Relaxed structures: Ta3NbRu4

A uniaxial stress strained Ta3NbRu4 along [001]. Positive strain is tensile. The atoms and the rest of the lattice relaxed, so that the only stress is the imposed one.

Ta3NbRu4 (I4/mmm), +1.2% uniaxial strain along [001], relaxed in PBE (VASP):
{"group": "I4/mmm", "cell": {"a": 4.315, "c": 13.845}, "sites": [["Nb", "2a", 0, 0, 0], ["Ru", "8g", 0, 0.5, 0.133], ["Ta", "2b", 0, 0, 0.5], ["Ta", "4e", 0, 0, 0.2503]]}

Ta3NbRu4 (I4/mmm), +2.4% uniaxial strain along [001], relaxed in PBE (VASP):
{"group": "I4/mmm", "cell": {"a": 4.298, "c": 14.009}, "sites": [["Nb", "2a", 0, 0, 0], ["Ru", "8g", 0, 0.5, 0.1331], ["Ta", "2b", 0, 0, 0.5], ["Ta", "4e", 0, 0, 0.2503]]}

Ta3NbRu4 (I4/mmm), +3.6% uniaxial strain along [001], relaxed in PBE (VASP):
{"group": "I4/mmm", "cell": {"a": 4.282, "c": 14.173}, "sites": [["Nb", "2a", 0, 0, 0], ["Ru", "8g", 0, 0.5, 0.1334], ["Ta", "2b", 0, 0, 0.5], ["Ta", "4e", 0, 0, 0.2503]]}

Ta3NbRu4 (I4/mmm), +3.6% uniaxial strain along [001], other dimensions held, relaxed in PBE (VASP):
{"group": "I4/mmm", "cell": {"a": 4.332, "c": 14.173}, "sites": [["Nb", "2a", 0, 0, 0], ["Ru", "8g", 0, 0.5, 0.1341], ["Ta", "2b", 0, 0, 0.5], ["Ta", "4e", 0, 0, 0.2504]]}
